Relaxed structures: Fe2AgS3

Films of Fe2AgS3 were cut with (001) or (010) faces. Each has the bulk's composition, and bare surfaces. The in-plane lattice was held at the bulk's, and all atoms relaxed.

Fe2AgS3 (P21/c), spin-polarized, relaxed in PBEsol (doubtful):
{"group": "P2_1/c", "cell": {"a": 6.239, "b": 6.164, "c": 12.063, "beta": 118.77}, "sites": [["Ag", "4e", 0.2016, 0.5256, 0.8813], ["Fe", "4e", 0.1571, 0.1198, 0.9885], ["Fe", "4e", 0.4974, 0.5692, 0.6842], ["S", "4e", 0.1773, 0.1491, 0.8183], ["S", "4e", 0.188, 0.7184, 0.5316], ["S", "4e", 0.4604, 0.2229, 0.6464]]}

The (001) surface of Fe2AgS3 (P21/c), 10.6 Å film, spin-polarized, relaxed in PBEsol (doubtful):
24
Lattice="6.2394 0 0 0 6.1648 0 0 0 22.183" pbc="T T F"
S 2.373 1.07 6.39
S 4.864 4.525 6.75
Ag 2.961 3.145 7.422
Fe 3.601 6.028 7.695
S 5.517 1.272 8.136
Fe 1.41 0.923 8.326
Fe 5.804 5.313 8.525
S 1.66 4.931 8.616
Ag 4.78 2.885 9.787
S 2.334 1.885 10.11
S 4.579 5.263 10.259
Fe 2.584 5.913 10.263
S 5.868 2.181 11.924
Fe 1.624 2.83 11.92
S 1.873 4.967 12.073
Ag 5.667 5.967 12.396
S 2.547 1.848 13.567
Fe 4.644 2.231 13.658
Fe 2.798 4.006 13.857
S 4.93 4.355 14.047
Fe 0.607 2.945 14.488
Ag 1.247 0.063 14.761
S 5.583 1.443 15.433
S 1.835 4.152 15.793

The (010) surface of Fe2AgS3 (P21/c), 9.2 Å film, spin-polarized, relaxed in PBEsol (doubtful):
36
Lattice="6.2394 0.0001 0 -0.435 10.5709 0 0 0 21.9261" pbc="T T F"
S 0.643 3.503 6.271
Fe 1.616 4.856 7.591
S 3.715 4.864 7.595
S 4.26 1.628 7.661
Fe 5.343 3.503 7.781
S 0.572 10.255 7.804
S 0.968 6.818 7.943
Ag 1.753 2.077 7.971
S 3.729 8.716 8.103
Fe 4.787 10.461 8.518
Fe 1.716 8.63 8.65
Ag 4.912 6.612 8.787
Fe 4.184 1.909 9.847
Ag 0.745 3.856 9.869
Fe 0.644 10.547 9.961
S 5.301 0.188 10.642
S 2.184 1.693 10.66
S 1.567 8.789 10.815
S 4.904 3.503 11.111
S 1.964 5.474 11.285
S 5.086 6.978 11.266
Fe 3.981 5.262 11.965
Fe 0.847 7.194 12.079
Ag 3.648 9.141 12.057
Ag 2.01 1.327 13.139
Fe 5.053 3.345 13.276
Fe 1.885 5.175 13.408
S 0.827 3.43 13.824
S 4.305 1.533 13.983
Ag 4.655 7.363 13.955
S 3.909 4.97 14.122
Fe 2.006 8.788 14.145
S 0.922 6.913 14.265
S 0.378 10.149 14.331
Fe 4.518 10.141 14.336
S 3.545 8.789 15.655
